Orthorhombic Fe6SnPb5 from first principles

Fe6SnPb5 was built from FeSn (P6/mmm) by replacing 83.3% of the Sn by Pb in an ordered pattern.

The DFT code relaxed the cell in r2SCAN, with the DFT code's soft PAW datasets, plane waves to 500 eV, Gaussian smearing of 0.1 eV. A copy was also relaxed with PBEsol and the machine-learned potential SevenNet-l3i5.

Computing times, on virtual CPUs of a shared AMD EPYC server
Method | k-points | One run
r2SCAN | 7×7×7 | 6.5 min on 2 CPUs
PBEsol | 7×7×7 | 3.2 min on 2 CPUs
SevenNet-l3i5 | n/a | under 1 s on 1 CPU
PBEsol+DMFT (w2dynamics) | 8×8×8 | not given
One run is the wall time to compute the 12-atom cell from scratch, at fixed geometry with those k-points, plus any analysis of its bands, orbitals and charges, which differs between methods. DMFT's k-points and times are for primitive cells, which can have fewer atoms, and one run covers its bands and all the iterations of its loop.

r2SCAN tends to overstate a metal's moments. Bulk Fe6SnPb5 was computed with parallel spins. At its relaxed geometry under PBEsol, the lower of two antiparallel starts ends within 15 meV per magnetic atom, so the true order is left open. That test may not hold for r2SCAN, which finds much larger moments.

data_Fe6SnPb5
_symmetry_space_group_name_H-M 'Imm2'
_symmetry_Int_Tables_number 44
_cell_length_a 5.475
_cell_length_b 9.322
_cell_length_c 9.486
_cell_angle_alpha 90
_cell_angle_beta 90
_cell_angle_gamma 90
loop_
_atom_site_label
_atom_site_fract_x
_atom_site_fract_y
_atom_site_fract_z
Fe1 0 0.2524 0.5042
Fe2 0.2563 0.2469 0.2479
Pb1 0 0.2504 0
Pb2 0 0.5 0.3355
Pb3 0 0 0.3313
Pb4 0 0 0.6666
Sn1 0.5 0 0.1667

Property | Method and value
Formation energy (eV/atom) | r2SCAN gives 0.273, PBEsol gives 0.279, SevenNet-l3i5 gives 0.268
Spin moment per atom (μB) | r2SCAN gives 1.32, PBEsol gives 1.07
Volume per atom (Å³) | r2SCAN gives 20.17, PBEsol gives 18.78, SevenNet-l3i5 gives 19.86
Bulk modulus (GPa) | PBEsol gives 82, SevenNet-l3i5 gives 86

It has no band gap in r2SCAN, and the states at the Fermi level are mainly Fe d. Dynamical mean-field theory (PBEsol+DMFT in w2dynamics; U = 6.6 eV and J = 0.82 eV on Fe d) describes the paramagnet at 600 K. Such results depend on U and J. The paramagnet is a metal whose quasiparticles are damped, so its mass enhancement is rough. It has a mass enhancement of 5.3 and unscreened d moments of up to 2.0 μB.

At 0 K, r2SCAN finds no imaginary vibration at the zone centre. In r2SCAN it is unstable against its elements.